Computed properties of Fe3CoB2 (Fmm2)

The starting structure is that of Fe2B (I4/mcm), with 1/4 of the Fe replaced by Co in one ordered arrangement.

Method
We optimised the atoms and lattice with plane-wave PBE, keeping the symmetry. We then ran r2SCAN on the result. For comparison we relaxed it with the machine-learned potential MACE-MPA-0.

Computing times, on virtual CPUs of a shared Intel Xeon (Granite Rapids) server
Method | k-points | One run
PBE | 11×11×11 | 75 s on 8 CPUs
r2SCAN | 11×11×11 | 2.7 min on 4 CPUs
MACE-MPA-0 | n/a | under 1 s on 1 CPU
One run is the wall time to compute the 6-atom cell from scratch, at fixed geometry with those k-points, plus any analysis of its bands, orbitals and charges, which differs between methods.

The density of states is a broadened average over interpolated bands, and can be 20% or more from the value at the Fermi level itself. Bulk Fe3CoB2 was computed with parallel spins. At its relaxed geometry under PBE, one antiparallel start ends about 85 meV per magnetic atom higher, and no other order was tried.

Properties
Property | PBE | MACE-MPA-0 | r2SCAN
Formation energy (eV/atom) | −0.304 | −0.300 | n/a
Spin moment per atom (μB) | 1.06 | n/a | 1.38
Volume per atom (Å³) | 8.89 | 8.91 | n/a
Bulk modulus (GPa) | n/a | 233 | n/a
Density of states at E_F (states/eV per atom) | 0.73 | n/a | 0.53

It has no band gap in PBE, and the states at the Fermi level are mainly Fe d and Co d.

Stability
At 0 K, MACE-MPA-0 finds no imaginary vibration in a supercell of 48 atoms.

Structure
data_Fe3CoB2
_symmetry_space_group_name_H-M 'Fmm2'
_symmetry_Int_Tables_number 42
_cell_length_a 4.211
_cell_length_b 7.085
_cell_length_c 7.147
_cell_angle_alpha 90
_cell_angle_beta 90
_cell_angle_gamma 90
loop_
_atom_site_label
_atom_site_fract_x
_atom_site_fract_y
_atom_site_fract_z
B1 0.25 0.25 0.249
Fe1 0 0.3339 0.4993
Fe2 0 0 0.3354
Co1 0 0 0.6681